PbZn4Te5 (Imm2)

This crystal was built from HgZn4Te5 (Imm2; itself made from ZnTe by substitution) by replacing Hg by Pb.

We optimised the atoms and lattice with plane-wave r2SCAN in our DFT code, keeping the symmetry. We then ran G0W0@r2SCAN (VASP) on the result. For comparison we relaxed it with PBEsol (our DFT code).

Computing times, on virtual CPUs of a shared AMD EPYC server
Method | k-points | One run
r2SCAN (our DFT code) | 5×5×5 | 2 min on 1 CPU
PBEsol (our DFT code) | 5×5×5 | 91 s on 1 CPU
mBJ (VASP) | 5×5×5 | not given
HSE06 (our DFT code) | 3×3×3 | 60 s on 2 CPUs
HISS (our DFT code) | 3×3×3 | 70 s on 2 CPUs
G0W0@r2SCAN (VASP) | 2×2×2 | not given
One run is the wall time to compute the 10-atom cell from scratch, at fixed geometry with those k-points, plus any analysis of its bands, orbitals and charges, which differs between methods.

The G0W0@r2SCAN k-mesh misses a band edge, which was reached by a step of 0.30 eV along the r2SCAN bands. Spin-orbit coupling is left out of the properties listed below, though the crystal holds Pb and Te.

The crystal is orthorhombic (Imm2). Its primitive cell in extended XYZ format, in Å:
10
Lattice="-4.3725 0 0 0 0 -6.2425 2.1863 -11.5867 -3.1212" pbc="T T T"
Zn -2.186 -2.553 -6.247
Zn 0 -4.843 -3.061
Zn -2.186 -6.744 -6.182
Zn 0 -9.033 -3.126
Te -2.186 0 -5.23
Te 0 -2.743 -1.465
Te -2.186 -4.631 -4.577
Te 0 -6.956 -7.698
Te -2.186 -8.844 -4.586
Pb 0 0 -3.086

Zn has 4 Te at 2.64 to 2.75 Å.

At 0 K, r2SCAN finds a vibration that is very soft or unstable.

Property | r2SCAN | G0W0@r2SCAN | PBEsol
Band gap (eV) | 1.38 | 1.60 | 1.05
Formation energy (eV/atom) | −0.470 | n/a | −0.306
Volume per atom (Å³) | 31.63 | n/a | 30.80
Harmonic-mean electron mass (m_e) | 0.757 | n/a | 0.660
Harmonic-mean hole mass (m_e) | 0.52 | n/a | 0.46
Long-wavelength refractive index | n/a | n/a | 3.15

In r2SCAN the gap is indirect; the valence edge is mainly Te p; the conduction edge is mainly Pb p and Te p.